Relaxed structures from a DFT study of Au on Si's site in SiC (F-43m)

They can include metastable forms and reference structures, such as a clean host or a free molecule. Learned potentials proposed many of the starting structures, and made any amorphous part.

A periodic cell (AuC72Si71, charge +3), relaxed in r2SCAN:
144
Lattice="-8.7134 -6.535 6.535 -8.7134 -6.535 -6.535 8.7134 -6.535 6.535" pbc="T T T"
C -9.92 -7.733 -5.331
Si -8.68 -8.754 -4.312
Si -6.49 -6.572 -4.313
C -5.446 -9.801 -3.267
C -7.622 -7.624 -3.259
C -5.432 -5.435 -3.252
Si -10.889 -8.714 -2.17
Si -6.53 -8.722 -2.165
Si -4.346 -6.545 -2.167
C -11.98 -9.802 -1.089
C -7.624 -9.804 -1.087
C -3.279 -9.789 -1.099
C -9.802 -7.624 -1.09
C -5.447 -7.622 -1.088
C -3.265 -5.445 -1.087
Au -17.424 -13.069 0
Si -10.889 -10.894 -0.002
Si -6.538 -10.894 0.001
Si -2.221 -10.849 0.038
Si -8.714 -8.717 0
Si -4.367 -8.704 0.01
Si 0.001 -8.703 0
Si -6.539 -6.535 0.001
Si -2.174 -6.535 0.001
Si -4.366 -4.367 -0.009
Si 0 -4.366 0.001
Si -2.222 -2.218 -0.035
C -11.982 -11.98 1.089
C -7.622 -11.983 1.086
C -3.278 -11.977 1.092
C -9.803 -9.804 1.086
C -5.447 -9.803 1.089
C -1.089 -9.795 1.092
C -7.626 -7.624 1.09
C -3.266 -7.625 1.088
C 1.089 -7.625 1.089
C -5.447 -5.448 1.09
C -1.087 -5.445 1.089
C -3.28 -3.282 1.1
C 1.09 -3.273 1.091
C 1.209 -11.868 1.206
Si -10.89 -13.07 2.176
Si -6.538 -13.069 2.176
Si -2.223 -13.031 2.221
Si -13.061 -10.892 2.178
Si -8.721 -10.905 2.164
Si -4.371 -10.882 2.188
Si -0.033 -10.849 2.222
Si -10.898 -8.722 2.164
Si -6.539 -8.714 2.17
Si -2.183 -8.701 2.188
Si 2.176 -8.704 2.18
Si -8.714 -6.534 2.168
Si -4.346 -6.525 2.168
Si 0.001 -6.535 2.183
Si -2.175 -4.365 2.18
Si 2.184 -4.368 2.189
C -11.98 -14.158 3.268
C -7.624 -14.157 3.265
C -3.28 -14.169 3.281
C -9.803 -11.982 3.266
C -5.448 -11.982 3.268
C -1.092 -11.978 3.275
C -11.98 -9.801 3.268
C -7.617 -9.816 3.253
C -3.267 -9.803 3.267
C 1.098 -9.789 3.282
C -9.805 -7.625 3.259
C -5.433 -7.635 3.253
C -1.089 -7.623 3.27
C 3.267 -7.623 3.267
C -3.266 -5.447 3.267
C 1.09 -5.447 3.27
C -1.097 -3.281 3.282
Si -6.53 -15.235 4.347
Si -10.896 -10.902 4.348
Si -8.747 -8.754 4.313
Si 4.343 -8.722 4.349
Si -6.492 -6.498 4.314
Si -4.343 -4.348 4.347
Si -10.889 -15.239 4.356
Si -8.714 -13.069 4.353
Si -4.367 -13.059 4.367
Si 0 -13.069 4.368
Si -6.538 -10.9 4.355
Si -2.184 -10.882 4.37
Si 2.176 -10.891 4.367
Si -4.348 -8.712 4.358
Si -0.007 -8.7 4.37
Si -2.176 -6.534 4.359
Si 2.176 -6.536 4.359
Si 0.007 -4.371 4.37
Si 4.348 -4.357 4.358
C -7.506 -7.736 5.331
C -7.622 -16.33 5.444
C -9.801 -14.16 5.446
C -5.447 -14.159 5.447
C -7.626 -11.98 5.446
C -3.267 -11.983 5.446
C 1.088 -11.981 5.446
C -9.802 -9.808 5.446
C -5.433 -9.817 5.435
C -1.09 -9.8 5.448
C 3.268 -9.803 5.448
C -3.269 -7.624 5.446
C 1.092 -7.622 5.449
C 5.436 -7.626 5.444
C -5.436 -5.443 5.443
C -1.091 -5.449 5.449
C 3.269 -5.446 5.446
Si -6.492 -17.385 6.499
Si -4.347 -15.238 6.525
Si -6.539 -13.069 6.535
Si -2.175 -13.07 6.535
Si -4.347 -10.901 6.544
Si 0 -10.887 6.536
Si -2.176 -8.711 6.536
Si 2.176 -8.711 6.535
Si -4.344 -6.534 6.535
Si 0 -6.536 6.535
Si 4.344 -6.534 6.535
Si -6.492 -8.754 6.57
C -5.433 -16.323 7.634
C -3.267 -14.157 7.623
C -5.447 -11.98 7.623
C -1.089 -11.98 7.625
C -3.267 -9.802 7.624
C 1.09 -9.8 7.623
C -5.436 -7.626 7.626
C -1.092 -7.621 7.622
C 3.269 -7.623 7.625
Si -4.367 -13.08 8.703
Si -2.175 -10.89 8.705
Si 2.184 -10.883 8.701
Si -4.343 -8.721 8.722
Si 0.007 -8.7 8.7
Si 4.348 -8.713 8.712
C -3.28 -11.97 9.789
C 1.091 -11.98 9.795
C -1.097 -9.789 9.789
C 3.267 -9.803 9.803
Si -2.223 -13.107 10.849
Si 0.034 -10.849 10.849
C -1.207 -11.869 11.868

A periodic cell (AuC72Si71, charge -2, atomic moments summing to 0.6 μB), relaxed in r2SCAN:
144
Lattice="-8.7134 -6.535 6.535 -8.7134 -6.535 -6.535 8.7134 -6.535 6.535" pbc="T T T"
Si -6.527 -6.523 -4.37
C -7.628 -7.624 -3.283
C -5.426 -5.445 -3.249
Si -4.357 -10.884 -2.181
Si -10.891 -8.718 -2.185
Si -6.544 -8.707 -2.19
Si -8.714 -6.536 -2.197
Si -4.355 -6.533 -2.173
C -14.149 -11.976 -1.091
C -11.979 -9.8 -1.09
C -7.622 -9.805 -1.09
C -3.305 -9.764 -1.088
C -9.795 -7.629 -1.095
C -5.464 -7.613 -1.091
C -3.265 -5.452 -1.085
Si -10.896 -10.891 0
Si -6.531 -10.891 -0.002
Si -2.202 -10.869 -0.012
Si -8.714 -8.717 -0.001
Si -4.375 -8.697 -0.004
Si -6.553 -6.536 -0.001
Si -2.173 -6.536 -0.001
Si -4.374 -4.375 0.002
Si -0.001 -4.354 -0.001
Si -2.201 -2.202 0.012
Au -0.002 -0.001 -0.002
C -11.984 -11.98 1.089
C -7.622 -11.987 1.081
C -3.278 -11.976 1.088
C -9.805 -9.805 1.088
C -5.449 -9.8 1.088
C -1.095 -9.792 1.087
C -7.632 -7.629 1.093
C -3.264 -7.62 1.082
C 1.086 -7.624 1.092
C -5.464 -5.457 1.088
C -1.088 -5.448 1.092
C -3.305 -3.308 1.086
C 1.094 -3.28 1.088
C 1.254 -11.818 1.204
C -1.254 -1.256 1.211
Si -10.898 -13.071 2.175
Si -6.53 -13.071 2.175
Si -2.187 -13.089 2.164
Si -13.071 -10.884 2.179
Si -8.711 -10.901 2.169
Si -4.356 -10.895 2.174
Si 0.013 -10.884 2.164
Si -10.883 -8.707 2.189
Si -6.536 -8.717 2.182
Si -2.176 -8.713 2.173
Si 2.183 -8.713 2.178
Si -8.713 -6.536 2.195
Si -4.355 -6.539 2.17
Si 0 -6.536 2.181
Si -2.183 -4.358 2.179
Si 2.175 -4.358 2.174
Si -0.019 -2.189 2.165
C -9.799 -16.312 3.245
C -7.628 -9.828 3.247
C -5.425 -7.626 3.245
C -11.983 -14.158 3.266
C -7.621 -14.156 3.261
C -3.29 -14.161 3.288
C -9.806 -11.986 3.261
C -5.444 -11.984 3.266
C -1.087 -11.984 3.252
C -11.976 -9.802 3.27
C -3.263 -9.805 3.263
C 1.085 -9.779 3.285
C -9.8 -7.622 3.281
C -1.093 -7.621 3.272
C 3.269 -7.623 3.267
C 1.092 -5.451 3.272
C -3.27 -5.449 3.266
C -1.086 -3.296 3.288
C 3.262 -3.267 3.263
Si -2.17 -10.9 4.344
Si -8.729 -17.418 4.367
Si -10.896 -15.249 4.354
Si -6.538 -15.248 4.359
Si -8.713 -13.071 4.351
Si -4.36 -13.074 4.362
Si -10.889 -10.893 4.36
Si -6.531 -10.894 4.355
Si 2.176 -10.89 4.35
Si -8.698 -8.724 4.369
Si -4.359 -8.723 4.353
Si 0.002 -8.706 4.363
Si 4.358 -8.712 4.359
Si -6.527 -6.551 4.368
Si -2.185 -6.536 4.358
Si 2.183 -6.536 4.358
Si -4.358 -4.359 4.358
Si -0.003 -4.367 4.364
C -9.965 -18.349 5.324
C -7.457 -7.788 5.326
C -7.619 -16.326 5.445
C -9.801 -14.159 5.441
C -7.627 -11.983 5.441
C -3.25 -11.993 5.444
C 1.081 -11.978 5.44
C -9.809 -9.814 5.446
C -5.41 -9.843 5.447
C -1.092 -9.802 5.444
C 3.265 -9.807 5.444
C -3.271 -7.628 5.444
C 5.436 -7.631 5.446
C 3.269 -5.445 5.444
C -5.45 -14.155 5.451
C 1.091 -7.62 5.452
C -1.092 -5.453 5.453
Si -6.512 -17.404 6.54
Si -8.713 -15.252 6.534
Si -4.34 -15.231 6.537
Si -6.541 -13.07 6.534
Si -2.161 -13.071 6.534
Si -4.34 -10.91 6.53
Si -0.001 -10.89 6.534
Si -6.513 -8.739 6.525
Si -2.183 -8.716 6.532
Si 2.182 -8.715 6.535
Si -4.363 -6.536 6.534
Si -0.001 -6.536 6.534
Si 4.362 -6.536 6.534
C -5.41 -16.3 7.62
C -3.25 -14.149 7.624
C -5.449 -11.987 7.618
C -1.082 -11.978 7.628
C -3.265 -9.807 7.623
C 1.091 -9.801 7.623
C -5.436 -7.632 7.622
C -1.092 -7.62 7.615
C 3.269 -7.627 7.624
Si -4.359 -13.068 8.706
Si -2.177 -10.889 8.718
Si 2.169 -10.9 8.723
Si -4.358 -8.713 8.71
Si -0.003 -8.705 8.704
Si 4.357 -8.722 8.715
C -3.289 -11.98 9.782
C 1.086 -11.984 9.815
C 3.262 -9.805 9.805
Si -2.187 -13.054 10.904

A periodic cell (AuC72Si71, atomic moments summing to 1.8 μB), relaxed in r2SCAN:
144
Lattice="-8.7134 -6.535 6.535 -8.7134 -6.535 -6.535 8.7134 -6.535 6.535" pbc="T T T"
C -9.944 -7.761 -5.307
Si -6.513 -6.539 -4.331
C -7.626 -7.625 -3.264
C -9.807 -9.824 -3.244
C -5.426 -5.441 -3.247
Si -8.716 -10.902 -2.166
Si -10.893 -8.715 -2.171
Si -6.538 -8.714 -2.174
Si -4.35 -6.534 -2.169
C -11.983 -9.804 -1.088
C -7.626 -9.805 -1.086
C -3.29 -9.779 -1.094
C -9.801 -7.625 -1.088
C -5.454 -7.617 -1.089
C -3.264 -5.446 -1.085
Si -13.075 -13.068 0
Si -10.897 -10.895 0.001
Si -6.535 -10.893 -0.001
Si -2.205 -10.864 0.003
Si -8.716 -8.716 0.001
Si -4.367 -8.701 0
Si -0.003 -8.71 -0.001
Si -6.543 -6.534 0
Si -2.174 -6.532 -0.001
Si -4.368 -4.365 -0.002
Si -0.001 -4.358 -0.001
Si -2.206 -2.203 -0.006
C -11.985 -11.983 1.09
C -7.624 -11.986 1.083
C -3.272 -11.977 1.09
C -9.805 -9.808 1.086
C -5.446 -9.802 1.086
C -1.093 -9.796 1.09
C -7.628 -7.625 1.089
C -3.263 -7.621 1.083
C 1.084 -7.623 1.092
C -5.453 -5.449 1.086
C -1.089 -5.444 1.091
C -3.291 -3.289 1.093
C 1.087 -3.27 1.09
C 1.225 -11.841 1.227
Si -4.363 -15.249 2.181
Si -10.895 -13.07 2.176
Si -6.535 -13.069 2.176
Si -2.206 -13.064 2.204
Si -13.066 -10.889 2.18
Si -8.716 -10.904 2.167
Si -4.361 -10.889 2.18
Si -0.006 -10.863 2.204
Si -10.893 -8.715 2.173
Si -6.536 -8.716 2.174
Si -2.181 -8.708 2.18
Si 2.178 -8.707 2.181
Si -4.35 -6.533 2.167
Si -0.003 -6.534 2.181
Si -2.181 -4.36 2.181
Si 2.175 -4.359 2.179
Si 0.001 -2.204 2.204
C -7.623 -9.827 3.245
C -5.426 -7.627 3.245
C -11.984 -14.156 3.266
C -7.625 -14.156 3.264
C -3.289 -14.163 3.291
C -9.805 -11.985 3.265
C -5.446 -11.983 3.267
C -1.091 -11.978 3.271
C -11.978 -9.801 3.269
C -3.265 -9.803 3.267
C 1.089 -9.777 3.29
C -9.805 -7.625 3.262
C -1.093 -7.619 3.271
C 3.266 -7.62 3.269
C -3.271 -5.447 3.267
C 1.087 -5.447 3.271
C 3.261 -3.265 3.266
Si -8.718 -8.738 4.328
Si -6.513 -6.528 4.329
Si -10.894 -15.242 4.353
Si -6.537 -15.243 4.355
Si -8.714 -13.069 4.355
Si -4.367 -13.069 4.368
Si -0.003 -13.07 4.358
Si -10.892 -10.895 4.355
Si -6.535 -10.898 4.355
Si -2.18 -10.89 4.361
Si 2.177 -10.888 4.36
Si -4.356 -8.716 4.354
Si -0.003 -8.7 4.368
Si 4.354 -8.714 4.354
Si -2.184 -6.534 4.359
Si 2.177 -6.533 4.359
Si -4.357 -4.354 4.354
Si 4.35 -4.353 4.353
C -7.487 -7.762 5.305
C -7.627 -16.332 5.443
C -9.803 -14.157 5.443
C -7.627 -11.982 5.445
C -3.263 -11.985 5.448
C 1.086 -11.978 5.445
C -9.804 -9.805 5.444
C -5.427 -9.825 5.442
C -1.092 -9.798 5.448
C 3.266 -9.8 5.447
C -3.274 -7.623 5.446
C 5.441 -7.624 5.443
C -5.446 -5.443 5.444
C 3.269 -5.444 5.445
C -5.452 -14.158 5.451
C 1.088 -7.618 5.452
C -1.093 -5.451 5.452
Si -6.513 -17.398 6.53
Si -4.348 -15.238 6.534
Si -6.542 -13.071 6.536
Si -2.173 -13.069 6.535
Si -4.35 -10.902 6.536
Si -0.002 -10.889 6.533
Si -6.512 -8.738 6.539
Si -2.183 -8.71 6.534
Si 2.178 -8.71 6.535
Si -0.002 -6.534 6.535
Si 4.356 -6.533 6.534
Au 8.711 -6.535 6.534
C -5.426 -16.315 7.629
C -3.263 -14.154 7.622
C -5.454 -11.982 7.62
C -1.089 -11.977 7.623
C -3.271 -9.801 7.622
C 1.087 -9.799 7.62
C -5.446 -7.625 7.626
C -1.092 -7.619 7.618
C 3.269 -7.622 7.623
Si -4.366 -13.07 8.702
Si -0.002 -13.069 8.711
Si -2.181 -10.888 8.708
Si 2.176 -10.889 8.708
Si -4.358 -8.714 8.715
Si -0.001 -8.701 8.701
C -3.29 -11.976 9.78
C 1.086 -11.977 9.797
C -1.093 -9.778 9.779
C 3.261 -9.803 9.803
Si -2.205 -13.074 10.865
Si 0.001 -10.864 10.865
C -1.23 -11.842 11.842

A periodic cell (AuC72Si71, charge +2, atomic moments summing to 0.6 μB), relaxed in r2SCAN:
144
Lattice="-8.7134 -6.535 6.535 -8.7134 -6.535 -6.535 8.7134 -6.535 6.535" pbc="T T T"
C -9.924 -7.725 -5.29
Si -8.695 -8.75 -4.304
Si -6.499 -6.57 -4.309
C -9.809 -9.823 -3.244
C -7.621 -7.629 -3.25
C -5.432 -5.439 -3.249
Si -10.895 -8.718 -2.166
Si -6.529 -8.724 -2.163
Si -8.715 -6.536 -2.165
Si -4.344 -6.544 -2.166
C -11.985 -9.807 -1.085
C -7.623 -9.808 -1.085
C -3.272 -9.797 -1.1
C -9.804 -7.626 -1.087
C -5.442 -7.625 -1.087
C -3.261 -5.444 -1.087
Si -10.893 -10.897 -0.001
Si -6.535 -10.897 0
Si -2.206 -10.869 0.03
Si -8.714 -8.719 0
Si -4.359 -8.71 0.007
Si 0 -8.711 0
Si -6.535 -6.536 0
Si -2.17 -6.536 0
Si -4.36 -4.364 -0.006
Si 0 -4.359 0.001
Si -2.208 -2.205 -0.016
Au -0.001 -0.018 0.002
C -14.158 -14.16 1.092
C -11.985 -11.983 1.09
C -7.623 -11.986 1.085
C -3.271 -11.983 1.096
C -9.805 -9.807 1.085
C -5.443 -9.806 1.085
C -1.087 -9.803 1.093
C -7.625 -7.626 1.087
C -3.26 -7.626 1.084
C 1.086 -7.627 1.091
C -5.443 -5.448 1.085
C -1.086 -5.444 1.09
C -3.276 -3.28 1.101
C 1.085 -3.263 1.092
C 1.198 -11.873 1.223
Si -4.364 -15.248 2.183
Si -10.891 -13.071 2.177
Si -6.536 -13.07 2.176
Si -2.223 -13.049 2.234
Si -13.065 -10.895 2.179
Si -8.718 -10.906 2.164
Si -4.365 -10.888 2.185
Si -0.031 -10.86 2.227
Si -10.899 -8.724 2.162
Si -6.534 -8.717 2.166
Si -2.181 -8.707 2.185
Si 2.173 -8.709 2.182
Si -8.713 -6.535 2.164
Si -4.343 -6.531 2.164
Si -0.001 -6.536 2.182
Si -2.176 -4.365 2.185
Si 2.179 -4.362 2.185
C -7.619 -9.819 3.247
C -9.807 -7.629 3.25
C -5.424 -7.633 3.24
C -11.98 -14.16 3.268
C -7.624 -14.158 3.265
C -3.291 -14.167 3.295
C -9.804 -11.982 3.266
C -5.447 -11.983 3.269
C -1.096 -11.979 3.286
C -11.98 -9.803 3.267
C -3.266 -9.805 3.268
C 1.094 -9.789 3.287
C -1.09 -7.624 3.27
C 3.267 -7.625 3.267
C -3.267 -5.449 3.267
C 1.09 -5.448 3.269
C 3.267 -3.268 3.269
Si -6.533 -15.241 4.35
Si -8.736 -8.747 4.307
Si -6.492 -6.511 4.3
Si -4.349 -4.353 4.35
Si -10.886 -15.244 4.353
Si -8.713 -13.07 4.353
Si -4.372 -13.066 4.371
Si -10.892 -10.896 4.352
Si -6.539 -10.899 4.352
Si -2.186 -10.884 4.373
Si 2.177 -10.891 4.368
Si -4.35 -8.712 4.352
Si -0.007 -8.701 4.371
Si 4.349 -8.72 4.351
Si -2.178 -6.536 4.358
Si 2.177 -6.537 4.358
Si 0.003 -4.373 4.372
Si 4.351 -4.36 4.356
C -7.501 -7.72 5.293
C -7.625 -16.338 5.442
C -9.799 -14.162 5.444
C -7.628 -11.978 5.446
C -3.271 -11.982 5.45
C 1.089 -11.981 5.448
C -9.799 -9.798 5.445
C -5.439 -9.813 5.434
C 3.27 -9.802 5.448
C -3.271 -7.624 5.446
C 1.091 -7.622 5.448
C 5.445 -7.625 5.444
C -5.443 -5.448 5.44
C 3.271 -5.449 5.445
C -5.455 -14.16 5.451
C -1.092 -9.799 5.451
C -1.092 -5.453 5.45
Si -6.508 -17.403 6.505
Si -4.356 -15.244 6.528
Si -6.543 -13.07 6.536
Si -2.179 -13.071 6.535
Si -4.354 -10.898 6.542
Si 0 -10.888 6.535
Si -2.179 -8.71 6.537
Si 2.179 -8.71 6.534
Si -4.352 -6.535 6.534
Si 0 -6.537 6.535
Si 4.351 -6.536 6.536
Si -6.507 -8.74 6.554
C -5.44 -16.331 7.635
C -3.272 -14.16 7.621
C -5.452 -11.979 7.623
C -1.09 -11.98 7.622
C -3.27 -9.802 7.623
C 1.091 -9.799 7.619
C -1.092 -7.621 7.621
C 3.271 -7.624 7.625
Si -4.37 -13.078 8.702
Si -2.177 -10.89 8.704
Si 2.185 -10.884 8.697
Si -4.349 -8.72 8.72
Si 0.006 -8.7 8.699
C -3.281 -11.974 9.785
C 1.094 -11.979 9.783
C -1.093 -9.787 9.781
C 3.265 -9.805 9.802
Si -2.214 -13.104 10.845
Si 0.03 -10.858 10.842
C -1.192 -11.872 11.845

A periodic cell (AuC36Si35, charge +3), relaxed in HSE06:
72
Lattice="0 -4.3567 8.7134 8.7134 0 4.3567 -4.3567 8.7134 0" pbc="T T T"
C -1.089 3.27 1.091
C 1.22 1.211 1.219
Si 2.225 -0.043 2.223
Si -0.036 2.215 2.223
Si -2.179 4.353 2.194
Si 0.001 6.516 2.174
C 1.091 -1.089 3.279
C -1.099 1.096 3.277
C 3.279 1.098 3.279
C 1.102 3.277 3.283
C -1.088 5.443 3.268
C 3.266 5.433 3.262
C 1.081 7.618 3.263
Si 2.141 6.491 4.306
Si 0.006 0.012 4.359
Si 4.357 -0.008 4.364
Si 2.181 2.178 4.368
Si 6.491 2.217 4.401
Si -0.002 4.362 4.353
Si 4.348 4.354 4.366
Si -2.162 6.537 4.358
C 3.271 -1.089 5.446
C 1.09 1.09 5.444
C 5.433 1.091 5.449
C -1.078 3.258 5.434
C 3.267 3.269 5.446
C -3.267 5.449 5.438
C 5.447 5.434 5.449
C 1.094 5.448 5.453
C 3.171 7.522 5.546
Si 4.361 -2.169 6.525
Si 0.041 -2.134 6.493
Si 2.187 0.011 6.526
Si 0.009 2.178 6.532
Si 4.342 2.187 6.543
Si -2.145 4.394 6.493
Si 2.183 4.351 6.532
Si 6.495 0.041 6.571
Si 4.405 6.493 6.579
C -3.167 3.16 7.524
C 1.093 -1.083 7.622
C 5.435 -1.097 7.633
C -1.079 1.081 7.614
C 3.267 1.088 7.623
C 1.089 3.268 7.617
C 5.442 3.265 7.626
C -1.081 5.448 7.618
C 3.259 5.441 7.633
Au 0.004 -4.332 8.715
Si 6.535 -2.178 8.713
Si 2.222 -2.141 8.675
Si 0.007 -0.002 8.72
Si 4.348 0.008 8.707
Si 2.169 2.17 8.698
Si 6.523 2.19 8.719
Si 0.002 4.346 8.699
Si 4.363 4.349 8.712
Si -2.138 2.132 8.758
C 5.434 -3.26 9.791
C 3.285 -1.079 9.813
C 7.612 -1.074 9.792
C 1.093 1.084 9.8
C 5.45 1.089 9.805
C -1.081 3.264 9.801
C 3.261 3.264 9.789
Si 4.305 2.136 10.85
Si 2.134 4.311 10.847
Si 4.359 -2.181 10.895
Si 2.171 -0.009 10.884
Si 6.533 0.003 10.898
C 7.504 -3.159 11.861
C 5.437 -1.079 11.975

A periodic cell (AuC36Si35, charge +2, net moment 1 μB), relaxed in HSE06:
72
Lattice="0 -4.3567 8.7134 8.7134 0 4.3567 -4.3567 8.7134 0" pbc="T T T"
C -1.089 3.271 1.089
C 1.212 1.203 1.203
Si 2.219 -0.042 2.214
Si -0.036 2.202 2.214
Si -2.183 4.358 2.187
Si 0.002 6.52 2.174
C 1.09 -1.088 3.277
C -1.101 1.095 3.279
C 3.277 1.094 3.276
C 1.102 3.272 3.272
C -1.086 5.442 3.263
C 3.265 5.444 3.269
C 1.08 7.618 3.266
Si 0.005 4.356 4.345
Si 2.144 6.506 4.334
Si 0.004 0.012 4.357
Si 4.358 -0.005 4.366
Si -2.186 2.19 4.365
Si 2.18 2.178 4.364
Si 6.497 2.204 4.398
Si 4.349 4.361 4.366
Si -2.163 6.536 4.353
Au 4.358 8.696 4.363
C 3.272 -1.091 5.446
C 1.091 1.09 5.444
C -1.067 3.266 5.422
C 3.265 3.271 5.446
C -3.26 5.447 5.431
C 1.09 5.439 5.448
C 5.443 5.45 5.447
C 5.429 1.092 5.455
C 3.134 7.542 5.579
Si 4.369 -2.169 6.53
Si 0.04 -2.15 6.496
Si 2.187 0.009 6.526
Si 0.005 2.179 6.529
Si 4.343 2.189 6.543
Si -2.131 4.382 6.484
Si 2.181 4.354 6.536
Si 6.485 0.027 6.584
Si 4.378 6.509 6.573
C -3.139 3.189 7.492
C 1.097 -1.089 7.618
C -1.079 1.078 7.617
C 3.265 1.089 7.625
C 1.088 3.265 7.618
C 5.442 3.268 7.627
C -1.071 5.446 7.612
C 3.262 5.439 7.638
C 5.423 -1.088 7.65
Si 2.219 -2.155 8.673
Si 6.534 -2.174 8.715
Si 0.009 -0.006 8.713
Si 4.344 0.005 8.717
Si -2.145 2.149 8.735
Si 2.17 2.172 8.702
Si 0.004 4.349 8.701
Si 4.359 4.35 8.716
C 5.437 -3.26 9.796
C 3.275 -1.083 9.813
C 7.618 -1.076 9.794
C 1.09 1.082 9.799
C 5.447 1.086 9.807
C -1.079 3.263 9.797
C 3.264 3.261 9.794
Si 4.357 -2.179 10.895
Si 2.175 -0.003 10.887
Si 6.534 0.001 10.897
Si 4.327 2.149 10.861
Si 2.142 4.314 10.855
C 7.512 -3.159 11.863
C 5.436 -1.081 11.98

A periodic cell (AuC36Si35, charge +1, net moment 2 μB), relaxed in HSE06:
72
Lattice="0 -4.3567 8.7134 8.7134 0 4.3567 -4.3567 8.7134 0" pbc="T T T"
C -1.095 3.28 1.089
C 1.206 1.222 1.187
Si 2.205 -0.034 2.195
Si -0.032 2.21 2.198
Si -2.183 4.36 2.189
Si 2.175 4.354 2.176
Si 0.004 6.526 2.179
C 1.087 -1.091 3.269
C -1.097 1.096 3.262
C 3.273 1.092 3.269
C 1.095 3.275 3.274
C -1.087 5.444 3.269
C 3.259 5.439 3.269
C 1.086 7.622 3.27
Si 0.002 0.015 4.345
Si 2.149 6.504 4.345
Si 4.359 -0.001 4.362
Si 2.178 2.179 4.358
Si 6.497 2.219 4.379
Si 0 4.353 4.353
Si 4.343 4.363 4.365
Si -2.171 6.536 4.357
C 3.271 -1.089 5.444
C 1.091 1.091 5.441
C 5.435 1.095 5.448
C -1.074 3.261 5.427
C 3.261 3.267 5.447
C -3.264 5.447 5.445
C 1.081 5.431 5.449
C 5.445 5.439 5.45
C 3.142 7.498 5.578
Si 4.365 -2.173 6.531
Si 0.021 -2.14 6.503
Si 2.188 0.011 6.526
Si 0.004 2.175 6.532
Si 4.35 2.187 6.54
Si -2.15 4.363 6.506
Si 2.18 4.353 6.541
Si 6.503 0.012 6.558
Si 4.368 6.498 6.566
C -3.125 3.141 7.514
C 1.102 -1.081 7.614
C 5.428 -1.09 7.64
C -1.066 1.065 7.62
C 3.267 1.094 7.627
C 1.088 3.264 7.623
C 5.443 3.267 7.631
C -1.078 5.443 7.614
C 3.265 5.426 7.648
Si 6.537 -2.174 8.714
Si 2.215 -2.15 8.675
Si 0.014 -0.007 8.713
Si 4.352 0.003 8.711
Si -2.145 2.135 8.729
Si 2.176 2.178 8.713
Si 6.53 2.184 8.716
Si 4.358 4.348 8.728
Si 0.002 4.353 8.705
C 5.438 -3.261 9.797
C 3.277 -1.076 9.806
C 7.624 -1.066 9.78
C 1.092 1.085 9.802
C 5.448 1.081 9.798
C -1.079 3.259 9.797
C 3.269 3.261 9.814
Si 4.356 -2.173 10.892
Si 6.537 -0.001 10.894
Si 4.34 2.144 10.875
Si 2.157 4.342 10.877
C 7.511 -3.111 11.877
C 5.421 -1.067 11.98
Au 4.356 4.357 13.065

A periodic cell (AuC36Si35, net moment 3 μB), relaxed in HSE06:
72
Lattice="0 -4.3567 8.7134 8.7134 0 4.3567 -4.3567 8.7134 0" pbc="T T T"
C -1.087 3.272 1.09
C 1.229 1.225 1.226
Si 2.206 -0.007 2.202
Si -0.003 2.202 2.2
Si -2.179 4.354 2.183
Si 2.179 4.355 2.179
Si -0.002 6.529 2.178
C 1.092 -1.089 3.272
C -1.089 1.097 3.265
C 3.29 1.091 3.287
C 1.095 3.286 3.283
C -1.089 5.442 3.269
C 3.259 5.444 3.269
C 1.084 7.621 3.266
Si 0.004 0.014 4.346
Si 2.154 6.515 4.349
Si 4.368 0.001 4.366
Si -2.179 2.18 4.358
Si 2.183 2.182 4.358
Si 6.512 2.205 4.365
Si 0 4.354 4.358
Si 4.346 4.366 4.36
Si -2.173 6.536 4.357
C 3.272 -1.09 5.446
C 1.094 1.092 5.444
C -1.077 3.263 5.428
C 3.265 3.27 5.45
C -3.268 5.446 5.44
C 1.074 5.432 5.448
C 5.445 5.44 5.45
C 5.446 1.092 5.453
C 3.137 7.492 5.578
Si 0.01 -2.152 6.51
Si 4.36 -2.177 6.533
Si 2.184 0.003 6.53
Si 0.001 2.176 6.532
Si 4.355 2.183 6.537
Si -2.161 4.362 6.512
Si 2.176 4.357 6.539
Si 6.517 0.009 6.557
Si 4.366 6.512 6.561
C -3.137 3.133 7.493
C 1.101 -1.09 7.621
C 5.428 -1.091 7.636
C -1.07 1.068 7.623
C 3.266 1.091 7.624
C 1.085 3.265 7.622
C 5.444 3.265 7.629
C -1.09 5.445 7.615
C 3.266 5.426 7.645
Au 0.004 -4.349 8.715
Si 2.205 -2.16 8.705
Si 6.533 -2.176 8.712
Si 0.011 -0.01 8.712
Si 4.357 0.002 8.711
Si -2.156 2.152 8.723
Si 2.173 2.175 8.71
Si 4.355 4.346 8.725
Si -0.011 4.356 8.701
C 5.424 -3.267 9.782
C 3.283 -1.068 9.804
C 7.625 -1.068 9.78
C 1.09 1.085 9.803
C 5.446 1.079 9.787
C -1.085 3.264 9.801
C 3.262 3.258 9.805
Si 4.357 -2.173 10.892
Si 6.536 0.003 10.888
Si 4.345 2.152 10.874
Si 2.152 4.35 10.869
C 7.488 -3.131 11.844
C 5.428 -1.067 11.98
